Relaxed structures: MgCdTe2

A uniaxial stress strained MgCdTe2 along [001]. Positive strain is tensile. The atoms and the rest of the lattice relaxed, so that the only stress is the imposed one.

MgCdTe2 (P-4m2), relaxed in PBEsol (SIESTA):
{"group": "P-4m2", "cell": {"a": 4.608, "c": 6.471}, "sites": [["Cd", "1a", 0, 0, 0], ["Mg", "1c", 0.5, 0.5, 0.5], ["Te", "2g", 0, 0.5, 0.7465]]}

MgCdTe2 (P-4m2), -0.8% uniaxial strain along [001], relaxed in PBE (VASP):
{"group": "P-4m2", "cell": {"a": 4.665, "c": 6.48}, "sites": [["Cd", "1a", 0, 0, 0], ["Mg", "1c", 0.5, 0.5, 0.5], ["Te", "2g", 0, 0.5, 0.7433]]}

MgCdTe2 (P-4m2), -0.8% uniaxial strain along [001], relaxed in PBEsol (SIESTA):
{"group": "P-4m2", "cell": {"a": 4.623, "c": 6.42}, "sites": [["Cd", "1a", 0, 0, 0], ["Mg", "1c", 0.5, 0.5, 0.5], ["Te", "2g", 0, 0.5, 0.7463]]}

MgCdTe2 (P-4m2), -1.6% uniaxial strain along [001], relaxed in PBE (VASP):
{"group": "P-4m2", "cell": {"a": 4.68, "c": 6.428}, "sites": [["Cd", "1a", 0, 0, 0], ["Mg", "1c", 0.5, 0.5, 0.5], ["Te", "2g", 0, 0.5, 0.7432]]}

MgCdTe2 (P-4m2), -1.6% uniaxial strain along [001], relaxed in PBEsol (SIESTA):
{"group": "P-4m2", "cell": {"a": 4.639, "c": 6.368}, "sites": [["Cd", "1a", 0, 0, 0], ["Mg", "1c", 0.5, 0.5, 0.5], ["Te", "2g", 0, 0.5, 0.7461]]}

MgCdTe2 (P-4m2), -2.4% uniaxial strain along [001], relaxed in PBE (VASP):
{"group": "P-4m2", "cell": {"a": 4.695, "c": 6.376}, "sites": [["Cd", "1a", 0, 0, 0], ["Mg", "1c", 0.5, 0.5, 0.5], ["Te", "2g", 0, 0.5, 0.7429]]}

MgCdTe2 (P-4m2), -2.4% uniaxial strain along [001], relaxed in PBEsol (SIESTA):
{"group": "P-4m2", "cell": {"a": 4.656, "c": 6.316}, "sites": [["Cd", "1a", 0, 0, 0], ["Mg", "1c", 0.5, 0.5, 0.5], ["Te", "2g", 0, 0.5, 0.746]]}

MgCdTe2 (P-4m2), -2.4% uniaxial strain along [001], other dimensions held, relaxed in PBE (VASP):
{"group": "P-4m2", "cell": {"a": 4.651, "c": 6.376}, "sites": [["Cd", "1a", 0, 0, 0], ["Mg", "1c", 0.5, 0.5, 0.5], ["Te", "2g", 0, 0.5, 0.7428]]}

MgCdTe2 (P-4m2), -2.4% uniaxial strain along [001], other dimensions held, relaxed in PBEsol (SIESTA):
{"group": "P-4m2", "cell": {"a": 4.609, "c": 6.316}, "sites": [["Cd", "1a", 0, 0, 0], ["Mg", "1c", 0.5, 0.5, 0.5], ["Te", "2g", 0, 0.5, 0.7455]]}
